Relaxed structures: Sn3S5Se

Sheets with different numbers of (0001) layers were taken from layered Sn3S5Se, stacked as in the bulk. Each sheet stands free in vacuum, and its atoms and in-plane lattice relaxed.

A sheet of Sn3S5Se (R3), 3 layers, relaxed in PBE+D3(BJ) (VASP):
27
Lattice="6.3921 0 0 -3.196 5.5357 0 0 0 27.7996" pbc="T T F"
Se 0 3.69 6.43
S 0 0 6.6
S 3.196 1.845 6.596
Sn 4.271 0.017 8.072
Sn 1.075 1.829 8.072
Sn 4.242 3.69 8.072
S -1.064 1.857 9.548
S 2.12 3.686 9.548
S -1.056 5.529 9.548
Se 0 0 12.349
S 3.196 1.845 12.509
S 0 3.69 12.506
Sn 4.24 0 13.983
Sn 1.076 1.864 13.983
Sn -2.12 3.672 13.983
S -1.057 1.84 15.458
S 2.131 3.7 15.458
S -1.074 5.531 15.458
Se 3.196 1.845 18.247
S 0 0 18.404
S 0 3.69 18.403
Sn 1.044 1.845 19.88
Sn -2.12 3.709 19.88
Sn 1.076 5.517 19.88
S 2.134 0.005 21.357
S 5.321 1.845 21.357
S 2.134 3.685 21.357
